Relaxed structures: TaSiC2

In strained TaSiC2, one Ta atom in 8 (site 1 of 2) was replaced by Ti, Nb or In. All runs used one cell of 32 atoms, in which the atoms and the lattice normal to the strained plane relaxed.

TaSiC2 (P3m1), under +1.5% of biaxial strain in the (0001) plane (on the ordered crystal's own axes), relaxed in PBE (Quantum ESPRESSO):
{"group": "P3m1", "cell": {"a": 3.27, "c": 10.907}, "sites": [["C", "1a", 0, 0, 0.749], ["C", "1b", "1/3", "2/3", 0.0234], ["C", "1b", "1/3", "2/3", 0.479], ["C", "1c", "2/3", "1/3", 0.2518], ["Si", "1b", "1/3", "2/3", 0.1998], ["Si", "1c", "2/3", "1/3", 0.4297], ["Ta", "1a", 0, 0, 0.9409], ["Ta", "1b", "1/3", "2/3", 0.6784]]}

Ti substituting for Ta (site 1 of 2) in TaSiC2 (P3m1), under +1.5% of biaxial strain in the (0001) plane (on the ordered crystal's own axes), 1 in 8, relaxed in PBE (Quantum ESPRESSO):
{"group": "P3m1", "cell": {"a": 6.539, "c": 10.864}, "sites": [["C", "1a", 0, 0, 0.7526], ["C", "1b", "1/3", "2/3", 0.2511], ["C", "1c", "2/3", "1/3", 0.0232], ["C", "1c", "2/3", "1/3", 0.4785], ["C", "3d", 0.0007, 0.5004, 0.7497], ["C", "3d", 0.1666, 0.3331, 0.4795], ["C", "3d", 0.1671, 0.3342, 0.0209], ["C", "3d", 0.3329, 0.1665, 0.2511], ["Si", "1b", "1/3", "2/3", 0.4297], ["Si", "1c", "2/3", "1/3", 0.2002], ["Si", "3d", 0.1666, 0.3332, 0.1981], ["Si", "3d", 0.3329, 0.1664, 0.4298], ["Ta", "1c", "2/3", "1/3", 0.6782], ["Ta", "3d", 0.0007, 0.5003, 0.9415], ["Ta", "3d", 0.1653, 0.3307, 0.6799], ["Ti", "1a", 0, 0, 0.9437]]}

Nb substituting for Ta (site 1 of 2) in TaSiC2 (P3m1), under +1.5% of biaxial strain in the (0001) plane (on the ordered crystal's own axes), 1 in 8, relaxed in PBE (Quantum ESPRESSO):
{"group": "P3m1", "cell": {"a": 6.539, "c": 10.908}, "sites": [["C", "1a", 0, 0, 0.7481], ["C", "1b", "1/3", "2/3", 0.2519], ["C", "1c", "2/3", "1/3", 0.0235], ["C", "1c", "2/3", "1/3", 0.4792], ["C", "3d", 0.0002, 0.5001, 0.7491], ["C", "3d", 0.1667, 0.3334, 0.479], ["C", "3d", 0.1675, 0.3349, 0.0235], ["C", "3d", 0.3333, 0.1667, 0.2519], ["Nb", "1a", 0, 0, 0.9403], ["Si", "1b", "1/3", "2/3", 0.4296], ["Si", "1c", "2/3", "1/3", 0.1998], ["Si", "3d", 0.1667, 0.3334, 0.1996], ["Si", "3d", 0.3331, 0.1666, 0.4297], ["Ta", "1c", "2/3", "1/3", 0.6784], ["Ta", "3d", 0.0001, 0.5001, 0.9412], ["Ta", "3d", 0.1666, 0.3332, 0.6784]]}

In substituting for Ta (site 1 of 2) in TaSiC2 (P3m1), under +1.5% of biaxial strain in the (0001) plane (on the ordered crystal's own axes), 1 in 8, relaxed in PBE (Quantum ESPRESSO):
{"group": "P3m1", "cell": {"a": 6.539, "c": 10.976}, "sites": [["C", "1a", 0, 0, 0.7429], ["C", "1b", "1/3", "2/3", 0.2544], ["C", "1c", "2/3", "1/3", 0.0235], ["C", "1c", "2/3", "1/3", 0.4772], ["C", "3d", 0.0015, 0.5008, 0.7496], ["C", "3d", 0.1665, 0.333, 0.4784], ["C", "3d", 0.1777, 0.3554, 0.0279], ["C", "3d", 0.3331, 0.1666, 0.2515], ["In", "1a", 0, 0, 0.9443], ["Si", "1b", "1/3", "2/3", 0.4292], ["Si", "1c", "2/3", "1/3", 0.1994], ["Si", "3d", 0.1679, 0.3358, 0.201], ["Si", "3d", 0.3333, 0.1666, 0.4287], ["Ta", "1c", "2/3", "1/3", 0.674], ["Ta", "3d", 0.0025, 0.5012, 0.941], ["Ta", "3d", 0.1659, 0.3318, 0.6763]]}
